Relaxed structures: TaNbCN

Biaxial strain was applied to TaNbCN in the (10-10) plane. Positive strain is tensile. The atoms and the rest of the lattice relaxed, so that the only stress is the imposed one.

TaNbCN (R3m), -2% biaxial strain in the (10-10) plane, relaxed in PBEsol (VASP):
{"group": "Cm", "cell": {"a": 5.492, "b": 3.063, "c": 5.329, "beta": 109.54}, "sites": [["C", "2a", 0.0011, 0.5, 0.5034], ["N", "2a", 0.4981, 0.5, 0.9944], ["Nb", "2a", 0.2556, 0.5, 0.2674], ["Ta", "2a", 0.2452, 0, 0.7348]]}

TaNbCN (R3m), -1% biaxial strain in the (10-10) plane, relaxed in PBEsol (VASP):
{"group": "Cm", "cell": {"a": 5.45, "b": 3.094, "c": 5.381, "beta": 109.47}, "sites": [["C", "2a", 0.0011, 0.5, 0.5035], ["N", "2a", 0.498, 0.5, 0.9939], ["Nb", "2a", 0.256, 0.5, 0.2685], ["Ta", "2a", 0.2449, 0, 0.7341]]}

TaNbCN (R3m), +1% biaxial strain in the (10-10) plane, relaxed in PBEsol (VASP):
{"group": "Cm", "cell": {"a": 5.377, "b": 3.156, "c": 5.483, "beta": 109.28}, "sites": [["C", "2a", 0.4987, 0, 0.4961], ["N", "2a", 0.0025, 0, 0.0074], ["Nb", "2a", 0.2426, 0, 0.7293], ["Ta", "2a", 0.2562, 0.5, 0.2672]]}

TaNbCN (R3m), +2% biaxial strain in the (10-10) plane, relaxed in PBEsol (VASP):
{"group": "Cm", "cell": {"a": 5.342, "b": 3.188, "c": 5.532, "beta": 109.11}, "sites": [["C", "2a", 0.4985, 0, 0.4959], ["N", "2a", 0.0029, 0, 0.0082], ["Nb", "2a", 0.2413, 0, 0.7281], ["Ta", "2a", 0.2573, 0.5, 0.2678]]}

TaNbCN (R3m), +2% biaxial strain in the (10-10) plane, other dimensions held, relaxed in PBEsol (VASP):
{"group": "Cm", "cell": {"a": 5.413, "b": 3.188, "c": 5.53, "beta": 109.04}, "sites": [["C", "2a", 0.0015, 0.5, 0.5042], ["N", "2a", 0.4968, 0.5, 0.9915], ["Nb", "2a", 0.2592, 0.5, 0.2725], ["Ta", "2a", 0.2424, 0, 0.7318]]}
